Crystal record: Au2In (Amm2)

Au2In was derived from Ag2In (Amm2; itself made from Ag by substitution) by replacing Ag by Au.

PBE: plane-wave DFT (VASP), gave the structure
PET-OMat-S: machine-learned potential, relaxed for itself

Computing times, on virtual CPUs of a shared server
Method | k-points | One run
PBE (VASP) | 12×8×12 | 2.3 min on 4 CPUs
SCAN (VASP) | 12×8×12 | 4.1 min on 12 CPUs
PET-OMat-S | n/a | under 1 s on 1 CPU
One run is the wall time to compute the 6-atom cell from scratch, at fixed geometry with those k-points, plus any analysis of its bands, orbitals and charges, which differs between methods.

A machine-learned potential finds that this structure, once disturbed, distorts and gains at least 20 meV per atom. Relaxed with PBE (GPAW) in place of PBE (VASP), this cell has proportions that differ by 2%, so its geometry is uncertain. The density of states is a broadened average over interpolated bands, and can be 20% or more from the value at the Fermi level itself.

The crystal is orthorhombic (Amm2). Its primitive cell in POSCAR format:
Au2In
1.0
0 -3.3839 0
4.389 0 0
0 1.6919 8.1576
Au In
4 2
Direct
0.8892 0 0.7785
0.2311 0 0.4622
0.7744 0.5 0.5489
0.5537 0 0.1075
0.433 0.5 0.866
0.1185 0.5 0.237

At 0 K, PET-OMat-S finds it unstable, with imaginary vibration in a supercell of 48 atoms (down to 29i cm⁻¹).

Property | PBE | PET-OMat-S
Formation energy (eV/atom) | −0.096 | −0.109
Volume per atom (Å³) | 20.19 | 20.23
Density of states at E_F (states/eV per atom) | 0.27 | n/a

It has no band gap in PBE. Local-orbital vdW-DF in the program SIESTA disagrees on the volume per atom, giving 21.81 Å³.